Relaxed structures: Pd5Ag4Zn

One point defect at a time was put into Pd5Ag4Zn: Pd vacancy (site 3 of 3); Ag vacancy (site 2 of 2). The perfect cell has 40 atoms. Its lattice was held, and the atoms relaxed.

Pd5Ag4Zn (P4/mmm), relaxed in PBEsol:
{"group": "P4/mmm", "cell": {"a": 2.84, "c": 18.813}, "sites": [["Ag", "2h", 0.5, 0.5, 0.1032], ["Ag", "2h", 0.5, 0.5, 0.3092], ["Pd", "1a", 0, 0, 0], ["Pd", "2g", 0, 0, 0.2065], ["Pd", "2g", 0, 0, 0.4142], ["Zn", "1d", 0.5, 0.5, 0.5]]}

A neutral Pd vacancy (site 3 of 3) in Pd5Ag4Zn (P4/mmm), 40-atom cell, relaxed in r2SCAN:
{"group": "I4mm", "cell": {"a": 5.758, "c": 37.677}, "sites": [["Ag", "8c", 0.2476, 0.2476, 0.1564], ["Ag", "8c", 0.2493, 0.2493, 0.8443], ["Ag", "8c", 0.2499, 0.2499, 0.4483], ["Ag", "8c", 0.2499, 0.2499, 0.5524], ["Pd", "2a", 0, 0, 0.0004], ["Pd", "2a", 0, 0, 0.1045], ["Pd", "2a", 0, 0, 0.2917], ["Pd", "2a", 0, 0, 0.396], ["Pd", "2a", 0, 0, 0.5004], ["Pd", "2a", 0, 0, 0.6045], ["Pd", "2a", 0, 0, 0.7082], ["Pd", "2a", 0, 0, 0.7908], ["Pd", "2a", 0, 0, 0.8962], ["Pd", "4b", 0, 0.5, 0.0003], ["Pd", "4b", 0, 0.5, 0.1047], ["Pd", "4b", 0, 0.5, 0.2079], ["Pd", "4b", 0, 0.5, 0.2908], ["Pd", "4b", 0, 0.5, 0.3961], ["Zn", "8c", 0.2442, 0.2442, 0.2487]]}

A neutral Pd vacancy (site 3 of 3) in Pd5Ag4Zn (P4/mmm), 40-atom cell, relaxed in PBEsol:
{"group": "I4mm", "cell": {"a": 5.679, "c": 37.625}, "sites": [["Ag", "8c", 0.2476, 0.2476, 0.1561], ["Ag", "8c", 0.2491, 0.2491, 0.8446], ["Ag", "8c", 0.2499, 0.2499, 0.4484], ["Ag", "8c", 0.2499, 0.2499, 0.5523], ["Pd", "2a", 0, 0, 0.0004], ["Pd", "2a", 0, 0, 0.1042], ["Pd", "2a", 0, 0, 0.2926], ["Pd", "2a", 0, 0, 0.3962], ["Pd", "2a", 0, 0, 0.5004], ["Pd", "2a", 0, 0, 0.6043], ["Pd", "2a", 0, 0, 0.7077], ["Pd", "2a", 0, 0, 0.7912], ["Pd", "2a", 0, 0, 0.8965], ["Pd", "4b", 0, 0.5, 0.0003], ["Pd", "4b", 0, 0.5, 0.1045], ["Pd", "4b", 0, 0.5, 0.2073], ["Pd", "4b", 0, 0.5, 0.2914], ["Pd", "4b", 0, 0.5, 0.3963], ["Zn", "8c", 0.2434, 0.2434, 0.2486]]}

A neutral Ag vacancy (site 2 of 2) in Pd5Ag4Zn (P4/mmm), 40-atom cell, relaxed in r2SCAN:
{"group": "I4mm", "cell": {"a": 5.758, "c": 37.677}, "sites": [["Ag", "2a", 0, 0, 0.0945], ["Ag", "2a", 0, 0, 0.1988], ["Ag", "2a", 0, 0, 0.3022], ["Ag", "2a", 0, 0, 0.5945], ["Ag", "2a", 0, 0, 0.6985], ["Ag", "2a", 0, 0, 0.8038], ["Ag", "2a", 0, 0, 0.9047], ["Ag", "4b", 0, 0.5, 0.0946], ["Ag", "4b", 0, 0.5, 0.1986], ["Ag", "4b", 0, 0.5, 0.3029], ["Ag", "4b", 0, 0.5, 0.4052], ["Pd", "8c", 0.2448, 0.2448, 0.3551], ["Pd", "8c", 0.2478, 0.2478, 0.4565], ["Pd", "8c", 0.249, 0.249, 0.7508], ["Pd", "8c", 0.2494, 0.2494, 0.0414], ["Pd", "8c", 0.2499, 0.2499, 0.1464], ["Zn", "2a", 0, 0, 0.4992], ["Zn", "2a", 0, 0, 0.9982], ["Zn", "4b", 0, 0.5, 0.4988]]}

A neutral Ag vacancy (site 2 of 2) in Pd5Ag4Zn (P4/mmm), 40-atom cell, relaxed in PBEsol:
{"group": "I4mm", "cell": {"a": 5.679, "c": 37.625}, "sites": [["Ag", "2a", 0, 0, 0.0949], ["Ag", "2a", 0, 0, 0.1989], ["Ag", "2a", 0, 0, 0.3021], ["Ag", "2a", 0, 0, 0.5949], ["Ag", "2a", 0, 0, 0.6986], ["Ag", "2a", 0, 0, 0.8035], ["Ag", "2a", 0, 0, 0.9044], ["Ag", "4b", 0, 0.5, 0.095], ["Ag", "4b", 0, 0.5, 0.1987], ["Ag", "4b", 0, 0.5, 0.3027], ["Ag", "4b", 0, 0.5, 0.4048], ["Pd", "8c", 0.2452, 0.2452, 0.3547], ["Pd", "8c", 0.2477, 0.2477, 0.4558], ["Pd", "8c", 0.2492, 0.2492, 0.7507], ["Pd", "8c", 0.2495, 0.2495, 0.0421], ["Pd", "8c", 0.2499, 0.2499, 0.1467], ["Zn", "2a", 0, 0, 0.4992], ["Zn", "2a", 0, 0, 0.9982], ["Zn", "4b", 0, 0.5, 0.4989]]}
